Relaxed structures: Mn2CoNi5

In Mn2CoNi5, one Mn atom in 8 (next to 12 Ni) was replaced by Fe, Mo or Ag. All runs used one cell of 32 atoms, in which the atoms and the lattice relaxed.

Mn2CoNi5 (P4/mmm), spin-polarized, relaxed in r2SCAN:
{"group": "P4/mmm", "cell": {"a": 3.587, "c": 7.022}, "sites": [["Co", "1c", 0.5, 0.5, 0], ["Mn", "1a", 0, 0, 0], ["Mn", "1b", 0, 0, 0.5], ["Ni", "1d", 0.5, 0.5, 0.5], ["Ni", "4i", 0, 0.5, 0.25]]}

Mn2CoNi5 (P4/mmm), spin-polarized, relaxed in PBEsol:
{"group": "P4/mmm", "cell": {"a": 3.475, "c": 7.063}, "sites": [["Co", "1c", 0.5, 0.5, 0], ["Mn", "1a", 0, 0, 0], ["Mn", "1b", 0, 0, 0.5], ["Ni", "1d", 0.5, 0.5, 0.5], ["Ni", "4i", 0, 0.5, 0.2489]]}

Fe substituting for Mn (next to 12 Ni) in Mn2CoNi5 (P4/mmm), 1 in 8, spin-polarized, relaxed in r2SCAN:
{"group": "I4/mmm", "cell": {"a": 7.149, "c": 14.065}, "sites": [["Co", "8f", 0.25, 0.25, 0.25], ["Fe", "2a", 0, 0, 0], ["Mn", "2b", 0, 0, 0.5], ["Mn", "4c", 0, 0.5, 0], ["Mn", "4d", 0, 0.5, 0.25], ["Mn", "4e", 0, 0, 0.251], ["Ni", "8h", 0.2479, 0.2479, 0], ["Ni", "16n", 0, 0.2475, 0.1242], ["Ni", "16n", 0, 0.2507, 0.3753]]}

Fe substituting for Mn (next to 12 Ni) in Mn2CoNi5 (P4/mmm), 1 in 8, spin-polarized, relaxed in PBEsol:
{"group": "I4/mmm", "cell": {"a": 6.952, "c": 14.124}, "sites": [["Co", "8f", 0.25, 0.25, 0.25], ["Fe", "2a", 0, 0, 0], ["Mn", "2b", 0, 0, 0.5], ["Mn", "4c", 0, 0.5, 0], ["Mn", "4d", 0, 0.5, 0.25], ["Mn", "4e", 0, 0, 0.2507], ["Ni", "8h", 0.2486, 0.2486, 0], ["Ni", "16n", 0, 0.2485, 0.125], ["Ni", "16n", 0, 0.2506, 0.3749]]}

Mo substituting for Mn (next to 12 Ni) in Mn2CoNi5 (P4/mmm), 1 in 8, spin-polarized, relaxed in r2SCAN:
{"group": "I4/mmm", "cell": {"a": 7.165, "c": 14.139}, "sites": [["Co", "8f", 0.25, 0.25, 0.25], ["Mn", "2b", 0, 0, 0.5], ["Mn", "4c", 0, 0.5, 0], ["Mn", "4d", 0, 0.5, 0.25], ["Mn", "4e", 0, 0, 0.2509], ["Mo", "2a", 0, 0, 0], ["Ni", "8h", 0.2496, 0.2496, 0], ["Ni", "16n", 0, 0.2497, 0.1253], ["Ni", "16n", 0, 0.25, 0.3749]]}

Mo substituting for Mn (next to 12 Ni) in Mn2CoNi5 (P4/mmm), 1 in 8, spin-polarized, relaxed in PBEsol:
{"group": "I4/mmm", "cell": {"a": 6.974, "c": 14.196}, "sites": [["Co", "8f", 0.25, 0.25, 0.25], ["Mn", "2b", 0, 0, 0.5], ["Mn", "4c", 0, 0.5, 0], ["Mn", "4d", 0, 0.5, 0.25], ["Mn", "4e", 0, 0, 0.2505], ["Mo", "2a", 0, 0, 0], ["Ni", "8h", 0.2499, 0.2499, 0.5], ["Ni", "16n", 0, 0.2498, 0.3745], ["Ni", "16n", 0, 0.2501, 0.1258]]}

Ag substituting for Mn (next to 12 Ni) in Mn2CoNi5 (P4/mmm), 1 in 8, spin-polarized, relaxed in r2SCAN:
{"group": "I4/mmm", "cell": {"a": 7.205, "c": 14.086}, "sites": [["Ag", "2a", 0, 0, 0], ["Co", "8f", 0.25, 0.25, 0.25], ["Mn", "2b", 0, 0, 0.5], ["Mn", "4c", 0, 0.5, 0], ["Mn", "4d", 0, 0.5, 0.25], ["Mn", "4e", 0, 0, 0.2504], ["Ni", "8h", 0.246, 0.246, 0.5], ["Ni", "16n", 0, 0.2495, 0.3749], ["Ni", "16n", 0, 0.2531, 0.1271]]}

Ag substituting for Mn (next to 12 Ni) in Mn2CoNi5 (P4/mmm), 1 in 8, spin-polarized, relaxed in PBEsol:
{"group": "I4/mmm", "cell": {"a": 6.979, "c": 14.184}, "sites": [["Ag", "2a", 0, 0, 0], ["Co", "8f", 0.25, 0.25, 0.25], ["Mn", "2b", 0, 0, 0.5], ["Mn", "4c", 0, 0.5, 0], ["Mn", "4d", 0, 0.5, 0.25], ["Mn", "4e", 0, 0, 0.2496], ["Ni", "8h", 0.2432, 0.2432, 0.5], ["Ni", "16n", 0, 0.2489, 0.3736], ["Ni", "16n", 0, 0.2546, 0.1281]]}
